Relaxed structures: ZrTi3N4

A uniaxial stress strained ZrTi3N4 along [001]. Positive strain is tensile. Indices refer to the conventional cell of the ordered crystal (C2/m). On the cubic axes of the simpler crystal in which Ti and Zr aren't told apart, [001] is of the type <211>. The atoms and the rest of the lattice relaxed, so that the only stress is the imposed one.

ZrTi3N4 (C2/m), relaxed in PBE (Quantum ESPRESSO):
{"group": "C2/m", "cell": {"a": 10.17, "b": 3.071, "c": 5.34, "beta": 99.96}, "sites": [["N", "4i", 0.1268, 0.5, 0.8835], ["N", "4i", 0.1319, 0, 0.368], ["Ti", "2a", 0, 0, 0], ["Ti", "4i", 0.247, 0.5, 0.2401], ["Zr", "2d", 0, 0.5, 0.5]]}

ZrTi3N4 (C2/m), -1.5% uniaxial strain along [001], relaxed in PBE (Quantum ESPRESSO):
{"group": "C2/m", "cell": {"a": 10.206, "b": 3.081, "c": 5.26, "beta": 99.64}, "sites": [["N", "4i", 0.1272, 0.5, 0.8842], ["N", "4i", 0.1319, 0, 0.3686], ["Ti", "2a", 0, 0, 0], ["Ti", "4i", 0.2479, 0.5, 0.2423], ["Zr", "2d", 0, 0.5, 0.5]]}

ZrTi3N4 (C2/m), -0.75% uniaxial strain along [001], relaxed in PBE (Quantum ESPRESSO):
{"group": "C2/m", "cell": {"a": 10.188, "b": 3.076, "c": 5.3, "beta": 99.81}, "sites": [["N", "4i", 0.127, 0.5, 0.8839], ["N", "4i", 0.1319, 0, 0.3684], ["Ti", "2a", 0, 0, 0], ["Ti", "4i", 0.2475, 0.5, 0.2412], ["Zr", "2d", 0, 0.5, 0.5]]}

ZrTi3N4 (C2/m), +0.75% uniaxial strain along [001], relaxed in PBE (Quantum ESPRESSO):
{"group": "C2/m", "cell": {"a": 10.152, "b": 3.066, "c": 5.38, "beta": 100.1}, "sites": [["N", "4i", 0.1267, 0.5, 0.8831], ["N", "4i", 0.1319, 0, 0.3676], ["Ti", "2a", 0, 0, 0], ["Ti", "4i", 0.2466, 0.5, 0.2389], ["Zr", "2d", 0, 0.5, 0.5]]}

ZrTi3N4 (C2/m), +1.5% uniaxial strain along [001], relaxed in PBE (Quantum ESPRESSO):
{"group": "C2/m", "cell": {"a": 10.133, "b": 3.061, "c": 5.42, "beta": 100.22}, "sites": [["N", "4i", 0.1265, 0.5, 0.8827], ["N", "4i", 0.1318, 0, 0.3672], ["Ti", "2a", 0, 0, 0], ["Ti", "4i", 0.2461, 0.5, 0.2377], ["Zr", "2d", 0, 0.5, 0.5]]}

ZrTi3N4 (C2/m), +1.5% uniaxial strain along [001], other dimensions held, relaxed in PBE (Quantum ESPRESSO):
{"group": "C2/m", "cell": {"a": 10.174, "b": 3.071, "c": 5.42, "beta": 100.1}, "sites": [["N", "4i", 0.1266, 0.5, 0.8826], ["N", "4i", 0.1317, 0, 0.3673], ["Ti", "2a", 0, 0, 0], ["Ti", "4i", 0.2459, 0.5, 0.2377], ["Zr", "2d", 0, 0.5, 0.5]]}
